Orthorhombic InVAs2Cl2 from first principles

InVAs2Cl2 was modelled from InVN2Cl2 (Cm; itself made from MoS2 by substitution) by replacing N by As.

Method
Structure relaxed by PBE+D3(BJ) in the program VASP.

Computing times, on virtual CPUs of a shared server
Method | k-points | One run
PBE+D3(BJ) (VASP) | 10×8×10 | 3.5 min on 16 CPUs
One run is the wall time to compute the 6-atom cell from scratch, at fixed geometry with those k-points, plus any analysis of its bands, orbitals and charges, which differs between methods.

A machine-learned potential finds that this structure, once disturbed, distorts and gains at least 32 meV per atom. The density of states is a broadened average over interpolated bands, and can be 20% or more from the value at the Fermi level itself. The spins were started parallel, and another order may lie lower.

Structure
The crystal is orthorhombic (Amm2). Its primitive cell in POSCAR format:
InVAs2Cl2
1.0
-3.4408 0 0
0 -4.7321 -0.0213
1.7204 -0.0416 9.2219
As Cl V In
2 2 1 1
Direct
0.9394 0.389 0.8789
0.5259 0.889 0.0518
0.1924 0.389 0.3848
0.3327 0.889 0.6655
0.9209 0.889 0.8419
0.5906 0.389 0.1811

Properties
Method | Formation energy (eV/atom) | Spin moment per atom (μB) | Volume per atom (Å³) | Density of states at E_F (states/eV per atom)
PBE+D3(BJ) | −0.425 | 0.12 | 25.03 | 0.52

It has no band gap in PBE+D3(BJ), and the states at the Fermi level are mainly V d and As p.